Relaxed structures: PdAg5

Films of PdAg5 were cut with (010) or (100) faces. Each has the bulk's composition, and bare surfaces. The in-plane lattice was held at the bulk's, and all atoms relaxed.

PdAg5 (Cmmm), relaxed in r2SCAN+SOC:
{"group": "Cmmm", "cell": {"a": 4.093, "b": 12.154, "c": 4.052}, "sites": [["Ag", "2c", 0, 0.5, 0.5], ["Ag", "4i", 0, 0.3346, 0], ["Ag", "4j", 0, 0.1647, 0.5], ["Pd", "2a", 0, 0, 0]]}

The (010) surface of PdAg5 (Cmmm), 12.0 Å film, relaxed in r2SCAN:
12
Lattice="4.0536 0 0 0 4.0948 0 0 0 22.9817" pbc="T T F"
Ag 0 0 6.482
Ag 2.027 2.047 6.482
Pd 0 2.047 8.442
Ag 2.027 0 8.454
Ag 0 0 10.464
Ag 2.027 2.047 10.454
Ag 2.027 0 12.528
Ag 0 2.047 12.518
Pd 0 0 14.54
Ag 2.027 2.047 14.528
Ag 2.027 0 16.5
Ag 0 2.047 16.5

The (010) surface of PdAg5 (Cmmm), 12.0 Å film, relaxed in PBEsol:
12
Lattice="4.0088 0 0 0 4.0465 0 0 0 22.9817" pbc="T T F"
Ag 0 0 6.536
Ag 2.004 2.023 6.538
Ag 2.004 0 8.489
Pd 0 2.023 8.479
Ag 0 0 10.478
Ag 2.004 2.023 10.471
Ag 2.004 0 12.511
Ag 0 2.023 12.504
Pd 0 0 14.502
Ag 2.004 2.023 14.493
Ag 2.004 0 16.444
Ag 0 2.023 16.446

The (010) surface of PdAg5 (Cmmm), 12.0 Å film, relaxed in r2SCAN+SOC:
12
Lattice="4.0522 0 0 0 4.0934 0 0 0 22.9817" pbc="T T F"
Ag 0 0 6.484
Ag 2.026 2.047 6.484
Pd 0 2.047 8.443
Ag 2.026 0 8.455
Ag 0 0 10.465
Ag 2.026 2.047 10.454
Ag 2.026 0 12.527
Ag 0 2.047 12.517
Pd 0 0 14.539
Ag 2.026 2.047 14.527
Ag 2.026 0 16.498
Ag 0 2.047 16.498

The (100) surface of PdAg5 (Cmmm), 8.1 Å film, relaxed in r2SCAN+SOC:
24
Lattice="12.154 0 0 0 4.0522 0 0 0 19.0699" pbc="T T F"
Ag 2.067 0 6.487
Ag 10.087 0 6.487
Ag 0 2.026 6.482
Ag 4.144 2.026 6.468
Ag 8.01 2.026 6.468
Pd 6.077 0 6.624
Pd 0 0 8.431
Ag 4.074 0 8.539
Ag 8.08 0 8.539
Ag 2.031 2.026 8.471
Ag 10.123 2.026 8.471
Ag 6.077 2.026 8.588
Ag 2.003 0 10.531
Ag 10.151 0 10.531
Ag 0 2.026 10.482
Pd 6.077 0 10.639
Ag 4.046 2.026 10.599
Ag 8.108 2.026 10.599
Pd 0 0 12.446
Ag 4.01 0 12.583
Ag 8.144 0 12.583
Ag 1.933 2.026 12.601
Ag 6.077 2.026 12.588
Ag 10.221 2.026 12.601
